Relaxed structures: Ca2Pt4GaSi3

One point defect at a time was put into Ca2Pt4GaSi3: Si vacancy (4-fold site); Pt-on-Si antisite (5-fold site); H interstitial. The perfect cell has 40 atoms. Its lattice was held, and the atoms relaxed.

Ca2Pt4GaSi3 (P-4m2), relaxed in r2SCAN:
{"group": "P-4m2", "cell": {"a": 4.176, "c": 10.115}, "sites": [["Ca", "2g", 0, 0.5, 0.252], ["Ga", "1c", 0.5, 0.5, 0.5], ["Pt", "1a", 0, 0, 0], ["Pt", "1b", 0.5, 0.5, 0], ["Pt", "2g", 0, 0.5, 0.6362], ["Si", "1d", 0, 0, 0.5], ["Si", "2g", 0, 0.5, 0.8704]]}

Ca2Pt4GaSi3 (P-4m2), relaxed in PBEsol:
{"group": "P-4m2", "cell": {"a": 4.145, "c": 10.121}, "sites": [["Ca", "2g", 0, 0.5, 0.252], ["Ga", "1c", 0.5, 0.5, 0.5], ["Pt", "1a", 0, 0, 0], ["Pt", "1b", 0.5, 0.5, 0], ["Pt", "2g", 0, 0.5, 0.6364], ["Si", "1d", 0, 0, 0.5], ["Si", "2g", 0, 0.5, 0.8694]]}

A neutral Si vacancy (4-fold site) in Ca2Pt4GaSi3 (P-4m2), 40-atom cell, relaxed in r2SCAN:
{"group": "I-4m2", "cell": {"a": 8.352, "c": 20.231}, "sites": [["Ca", "8i", 0, 0.2423, 0.8777], ["Ca", "8i", 0, 0.244, 0.3753], ["Ga", "8g", 0.2432, 0.2432, 0], ["Pt", "2c", 0, 0.5, 0.25], ["Pt", "2d", 0, 0.5, 0.75], ["Pt", "4e", 0, 0, 0.2499], ["Pt", "8h", 0.2482, 0.2518, 0.75], ["Pt", "8i", 0, 0.2487, 0.5675], ["Pt", "8i", 0, 0.2735, 0.0716], ["Si", "2b", 0, 0, 0.5], ["Si", "4f", 0, 0.5, 0.5049], ["Si", "8i", 0, 0.2479, 0.1873], ["Si", "8i", 0, 0.2523, 0.6847]]}

A neutral Si vacancy (4-fold site) in Ca2Pt4GaSi3 (P-4m2), 40-atom cell, relaxed in PBEsol:
{"group": "I-4m2", "cell": {"a": 8.29, "c": 20.242}, "sites": [["Ca", "8i", 0, 0.2424, 0.8775], ["Ca", "8i", 0, 0.2444, 0.3753], ["Ga", "8g", 0.2426, 0.2426, 0], ["Pt", "2c", 0, 0.5, 0.25], ["Pt", "2d", 0, 0.5, 0.75], ["Pt", "4e", 0, 0, 0.2502], ["Pt", "8h", 0.2483, 0.2517, 0.75], ["Pt", "8i", 0, 0.2485, 0.5674], ["Pt", "8i", 0, 0.2728, 0.0717], ["Si", "2b", 0, 0, 0.5], ["Si", "4f", 0, 0.5, 0.5046], ["Si", "8i", 0, 0.2478, 0.1868], ["Si", "8i", 0, 0.2523, 0.6841]]}

A neutral Pt-on-Si antisite (5-fold site) in Ca2Pt4GaSi3 (P-4m2), 40-atom cell, relaxed in r2SCAN:
40
Lattice="0 8.352 0 -8.352 0 0 4.176 4.176 10.1153" pbc="T T T"
Pt -4.176 0.112 0.098
Pt -4.176 4.064 0.098
Pt -6.385 6.264 0.128
Pt -1.967 6.264 0.128
Si -6.259 4.177 1.319
Si -2.093 4.177 1.319
Si -6.259 8.351 1.319
Si -2.093 8.351 1.319
Ca -4.176 2.088 2.497
Ca -4.176 6.264 2.543
Ca 0 6.264 2.515
Ca 0 2.088 2.586
Pt -6.246 4.206 3.685
Pt -2.106 4.206 3.685
Pt -6.246 8.322 3.685
Pt -2.106 8.322 3.685
Ga -6.129 2.088 4.985
Ga -2.223 2.088 4.985
Si 0 4.278 4.989
Si 0 8.25 4.989
Si -4.176 4.159 5.08
Ga -2.062 6.264 5.105
Ga 2.062 6.264 5.105
Si -4.176 8.369 5.08
Pt 0 10.44 6.041
Pt -4.176 6.264 6.422
Pt 0 6.264 6.51
Pt -4.176 10.44 6.512
Ca -2.013 4.1 7.603
Ca 2.013 4.1 7.603
Ca -2.013 8.428 7.603
Ca 2.013 8.428 7.603
Pt 0 10.44 8.603
Si -4.176 6.264 8.75
Si 0 6.264 8.862
Si -4.176 10.44 8.86
Pt -4.176 4.227 10.095
Pt -2.141 6.264 10.109
Pt 2.141 6.264 10.109
Pt -4.176 8.301 10.095

A neutral Pt-on-Si antisite (5-fold site) in Ca2Pt4GaSi3 (P-4m2), 40-atom cell, relaxed in PBEsol:
40
Lattice="0 8.2899 0 -8.2899 0 0 4.145 4.145 10.1208" pbc="T T T"
Pt -6.257 2.072 0.002
Pt -2.033 2.072 0.002
Pt -4.145 0.074 0.089
Pt -4.145 4.071 0.089
Pt -6.295 6.217 0.11
Pt -1.995 6.217 0.11
Si -6.219 4.142 1.335
Si -2.071 4.142 1.335
Si -6.219 8.293 1.335
Si -2.071 8.293 1.335
Ca -4.145 2.072 2.492
Ca -4.145 6.217 2.549
Ca 0 6.217 2.508
Ca 0 2.072 2.593
Pt -6.193 4.182 3.685
Pt -2.097 4.182 3.685
Pt -6.193 8.253 3.685
Pt -2.097 8.253 3.685
Ga -6.08 2.072 4.978
Ga -2.21 2.072 4.978
Si 0 4.247 4.981
Si 0 8.188 4.981
Si -4.145 4.132 5.091
Ga -2.05 6.217 5.115
Ga 2.05 6.217 5.115
Si -4.145 8.303 5.091
Pt 0 10.362 6.035
Pt -4.145 6.217 6.438
Pt 0 6.217 6.517
Pt -4.145 10.362 6.521
Ca -2.001 4.073 7.606
Ca 2.001 4.073 7.606
Ca -2.001 8.362 7.606
Ca 2.001 8.362 7.606
Pt 0 10.362 8.567
Si -4.145 6.217 8.759
Si 0 6.217 8.862
Si -4.145 10.362 8.864
Pt -4.145 4.186 10.115
Pt -4.145 8.249 10.115

A neutral H interstitial in Ca2Pt4GaSi3 (P-4m2), 40-atom cell, relaxed in r2SCAN:
41
Lattice="0 8.352 0 -8.352 0 0 4.176 4.176 10.1153" pbc="T T T"
Si -6.273 4.163 1.302
Si -2.097 4.182 1.277
Si -6.273 8.321 1.252
Si -2.097 8.344 1.29
Ca -4.137 2.092 2.508
Ca -0.057 2.092 2.508
Ca -4.201 6.261 2.537
Ca 0.006 6.261 2.537
H -6.273 1.766 3.366
Pt -2.097 4.178 3.644
Pt -6.273 8.411 3.649
Pt -6.273 4.16 3.689
Pt -2.097 8.334 3.66
Ga -2.097 2.086 5.024
Si -4.174 4.168 5.041
Si -0.02 4.168 5.041
Ga -2.097 6.249 5.047
Ga -6.273 6.303 4.994
Si -4.172 8.34 5.054
Si -0.023 8.34 5.054
Ga 2.079 10.474 5.21
Pt -4.193 6.252 6.408
Pt -0.002 6.252 6.408
Pt -4.155 10.427 6.427
Pt -0.04 10.427 6.427
Ca 2.079 4.196 7.549
Ca -2.097 8.335 7.547
Ca -2.097 4.169 7.554
Ca 2.079 8.336 7.561
Si -4.179 6.258 8.781
Si -0.016 6.258 8.781
Si -4.18 10.431 8.795
Si -0.015 10.431 8.795
Pt -0.004 4.172 10.098
Pt 4.161 4.172 10.098
Pt -2.097 6.25 10.091
Pt 2.079 6.257 10.086
Pt -0.008 8.339 10.094
Pt 4.165 8.339 10.094
Pt -2.097 10.412 10.098
Pt 2.079 10.444 10.096

A neutral H interstitial in Ca2Pt4GaSi3 (P-4m2), 40-atom cell, relaxed in PBEsol:
41
Lattice="0 8.2899 0 -8.2899 0 0 4.145 4.145 10.1208" pbc="T T T"
Si -6.227 4.129 1.315
Si -2.082 4.149 1.287
Si -6.227 8.265 1.272
Si -2.082 8.279 1.3
Ca -4.098 2.076 2.504
Ca -0.066 2.076 2.504
Ca -4.171 6.213 2.538
Ca 0.008 6.213 2.538
H -6.227 1.795 3.341
Pt -2.082 4.151 3.643
Pt -6.227 4.105 3.691
Pt -2.082 8.268 3.658
Pt -6.227 8.365 3.652
Ga -2.082 2.07 5.02
Si -4.142 4.134 5.044
Si -0.021 4.134 5.044
Ga -6.227 6.249 4.984
Ga -2.082 6.203 5.055
Si -4.142 8.281 5.054
Si -0.021 8.281 5.054
Ga 2.063 10.385 5.228
Pt -4.167 6.206 6.411
Pt 0.004 6.206 6.411
Pt -4.114 10.35 6.439
Pt -0.049 10.35 6.439
Ca -2.082 4.141 7.561
Ca 2.063 4.162 7.555
Ca -2.082 8.27 7.554
Ca 2.063 8.272 7.567
Si -4.148 6.211 8.773
Si -0.015 6.211 8.773
Si -4.148 10.353 8.793
Si -0.016 10.353 8.793
Pt -0.005 4.142 10.104
Pt 4.132 4.142 10.104
Pt -2.082 6.205 10.096
Pt 2.063 6.209 10.089
Pt -0.01 8.276 10.101
Pt 4.137 8.276 10.101
Pt -2.082 10.337 10.11
Pt 2.063 10.364 10.101
